Relaxed structures: USi2

In USi2, every U atom was replaced by Sr, Y or La. Each began in the structure of USi2, and the atoms and the lattice relaxed within its symmetry.

USi2 (I41/amd), relaxed in TM (VASP):
{"group": "I4_1/amd", "origin": 2, "cell": {"a": 3.841, "c": 13.919}, "sites": [["Si", "8e", 0, 0.25, 0.7933], ["U", "4b", 0, 0.25, 0.375]]}

USi2 (I41/amd), relaxed in HSE06 (our DFT code):
{"group": "I4_1/amd", "origin": 2, "cell": {"a": 3.82, "c": 14.354}, "sites": [["Si", "8e", 0, 0.25, 0.7945], ["U", "4b", 0, 0.25, 0.375]]}

SrSi2 (I41/amd), relaxed in TM (VASP):
{"group": "I4_1/amd", "origin": 2, "cell": {"a": 4.377, "c": 13.759}, "sites": [["Si", "8e", 0, 0.25, 0.7909], ["Sr", "4b", 0, 0.25, 0.375]]}

SrSi2 (I41/amd), relaxed in HSE06 (our DFT code):
{"group": "I4_1/amd", "origin": 2, "cell": {"a": 4.426, "c": 13.821}, "sites": [["Si", "8e", 0, 0.25, 0.7913], ["Sr", "4b", 0, 0.25, 0.375]]}

YSi2 (I41/amd), relaxed in TM (VASP):
{"group": "I4_1/amd", "origin": 2, "cell": {"a": 3.937, "c": 14.437}, "sites": [["Si", "8e", 0, 0.25, 0.7928], ["Y", "4b", 0, 0.25, 0.375]]}

LaSi2 (I41/amd), relaxed in TM (VASP):
{"group": "I4_1/amd", "origin": 2, "cell": {"a": 4.267, "c": 13.835}, "sites": [["La", "4b", 0, 0.25, 0.375], ["Si", "8e", 0, 0.25, 0.7903]]}

YSi2 (I41/amd), held on the lattice of USi2, relaxed in r2SCAN (our DFT code):
{"group": "I4_1/amd", "origin": 2, "cell": {"a": 3.865, "c": 14.086}, "sites": [["Si", "8e", 0, 0.25, 0.7925], ["Y", "4b", 0, 0.25, 0.375]]}

YSi2 (I41/amd), held on the lattice of USi2, relaxed in PBEsol (our DFT code):
{"group": "I4_1/amd", "origin": 2, "cell": {"a": 3.849, "c": 13.981}, "sites": [["Si", "8e", 0, 0.25, 0.7927], ["Y", "4b", 0, 0.25, 0.375]]}

YSi2 (I41/amd), held on the lattice of USi2, relaxed in TM (VASP):
{"group": "I4_1/amd", "origin": 2, "cell": {"a": 3.84, "c": 13.924}, "sites": [["Si", "8e", 0, 0.25, 0.2926], ["Y", "4a", 0, 0.25, 0.875]]}

YSi2 (I41/amd), held on the lattice of USi2, relaxed in HSE06 (our DFT code):
{"group": "I4_1/amd", "origin": 2, "cell": {"a": 3.82, "c": 14.354}, "sites": [["Si", "8e", 0, 0.25, 0.2932], ["Y", "4a", 0, 0.25, 0.875]]}
